Computed properties of ZrFeCoGa (F-43m)

The starting structure is a calculated one from the Open Quantum Materials Database.

How was it computed?
r2SCAN: meta-GGA DFT (VASP), gave the structure
HSE06: hybrid DFT (VASP), at the r2SCAN geometry
PBEsol: plane-wave DFT (VASP), relaxed for itself

Computing times, on virtual CPUs of a shared Intel Xeon server
Method | k-points | One run
r2SCAN (VASP) | 11×11×11 | not given
r2SCAN (GPAW) | 11×11×11 | 85 s on 2 CPUs
PBEsol (VASP) | 11×11×11 | not given
SCAN (GPAW) | 11×11×11 | 2.7 min on 2 CPUs
HSE06 (VASP) | 10×10×10 | not given
RPA@r2SCAN (VASP) | n/a | not given
PBEsol+DMFT (w2dynamics) | 18×18×18 | not given
One run is the wall time to compute the 4-atom cell from scratch, at fixed geometry with those k-points, plus any analysis of its bands, orbitals and charges, which differs between methods. HSE06 (VASP) takes its exact exchange from every second k-point along each axis. The RPA's time for a cell covers about twenty starts of its program, on the primitive cell and several k-meshes, which count as one run. DMFT's k-points and times are for primitive cells, which can have fewer atoms, and one run covers its bands and all the iterations of its loop.

The properties listed below are for a state with no moment on Co or Fe. The density of states is a broadened average over interpolated bands, and can be 20% or more from the value at the Fermi level itself.

Where are the atoms?
data_ZrFeCoGa
_symmetry_space_group_name_H-M 'F-43m'
_symmetry_Int_Tables_number 216
_cell_length_a 5.994
_cell_length_b 5.994
_cell_length_c 5.994
_cell_angle_alpha 90
_cell_angle_beta 90
_cell_angle_gamma 90
loop_
_atom_site_label
_atom_site_fract_x
_atom_site_fract_y
_atom_site_fract_z
Fe1 0.25 0.25 0.25
Co1 0.25 0.25 0.75
Ga1 0 0 0.5
Zr1 0 0 0

What is known of its stability?
At 0 K, PBEsol finds no imaginary vibration at the zone centre. The RPA's numerical error is about 5 meV per atom in a crystal with a clear gap and 15 in one without, or at times three times that, so it doesn't resolve smaller differences. Its formation energies count from magnetic elements whose own energies can be 0.1 to 0.2 eV per atom off. In RPA@r2SCAN (VASP), at the r2SCAN geometry, this crystal's formation energy from the elements is −0.357 eV/atom.

What does the calculation predict?
Property | Method and value
Band gap (eV) | r2SCAN gives 0.11, HSE06 gives 1.08, PBEsol gives 0.00
Formation energy (eV/atom) | r2SCAN gives −0.253, PBEsol gives −0.422
Volume per atom (Å³) | r2SCAN gives 13.46, PBEsol gives 13.22
Bulk modulus (GPa) | r2SCAN gives 188, PBEsol gives 192
Density of states at E_F (states/eV per atom) | PBEsol gives 0.24
Shear modulus (GPa) | r2SCAN gives 111, PBEsol gives 97

The r2SCAN gap is so narrow that the bands may be crossed or inverted. Dynamical mean-field theory (PBEsol+DMFT in w2dynamics; U = 7.3 eV and J = 0.88 eV on Co d; U = 6.6 eV and J = 0.82 eV on Fe d) describes the paramagnet at 600 K. Such results depend on U and J. The paramagnet is a Fermi liquid. It has a mass enhancement of 1.5 and no large unscreened d moment.